Monoclinic Sr2VIrO6 from first principles

The starting structure is that of Sr2FeSbO6 (C2/m), with Fe replaced by V, and Sb replaced by Ir.

Method
VASP relaxed the atoms and the lattice in PBE+U, with PBE PAW potentials (O, V_pv, Sr_sv, Ir), a 520 eV cutoff, Gaussian smearing of 0.05 eV, U = 3.25 eV on V d and 5×5×5 k-points along the computed cell's own vectors. r2SCAN was run once at that geometry, with no U, from the same starting spins. The spins are collinear and spin–orbit coupling is left out, so no moment has an orbital part. An atom's moment is the part within a sphere round it, so the atoms' moments needn't add up to the cell's.

Computing times, on virtual CPUs of a shared server
Method | k-points | Work | Runs | Total CPU time
PBE+U (VASP) | 5×5×5 | 1 cell of 10 atoms, relaxed | 7 | 3 h
r2SCAN (VASP) | 5×5×5 | 1 cell of 10 atoms, fixed geometry | 1 | 18 min
A total includes any relaxation, mostly from another method's geometry, and further runs for band edges, spin states, other properties or references, whose cells and meshes can differ.

The PBE+U formation energy is against the pure elements, each relaxed by the same method but with no U on V. It includes the fitted corrections of Wang et al. (2021) that the Materials Project uses: −0.687 eV for each O and −1.700 eV for each V. In a test on known compounds, such values lay typically 0.05 eV per atom from measured enthalpies, and over 0.18 in one case of ten. It doesn't show whether the crystal is stable against other compounds.

Structure
The crystal is monoclinic, C2/m (No. 12), with a = 9.617 Å, b = 5.539 Å, c = 5.608 Å, β = 125.5°. These and the sites are of the conventional cell, and the computed one has 10 atoms.

Element | Site | Position | Spin moment in PBE+U (μB) | Spin moment in r2SCAN (μB)
O | 4i | 0.2421, 0, 0.2952 | 0.00 | 0.00
O | 8j | 0.4718, 0.2562, 0.2135 | 0.00 | 0.00
V | 2a | 0, 0, 0 | 0.00 | 0.00
Sr | 4i | 0.7504, 0, 0.2476 | 0.00 | 0.00
Ir | 2d | 0, 1/2, 1/2 | 0.00 | 0.00

Results
Property | Method and value
Net spin moment of the 10-atom cell | PBE+U gives 0.00 μB, r2SCAN gives 0.00 μB
Formation energy | PBE+U gives −2.457 eV/atom
Volume | PBE+U gives 12.15 Å³ per atom

In PBE+U the state given has no atom with a moment of 0.1 μB or more, and a gap at the computed k-points. Its spins started with sizes of 3 μB on V and 1 μB on Ir. The crystal was first relaxed from a start with parallel spins, and two other patterns of signs were then tried at that geometry. Both ended with much the same moments as the first. An order that wasn't tried may lie lower. The relaxation kept the symmetry of the atoms and their starting spins. Any distortions of under 0.02 Å were then averaged out.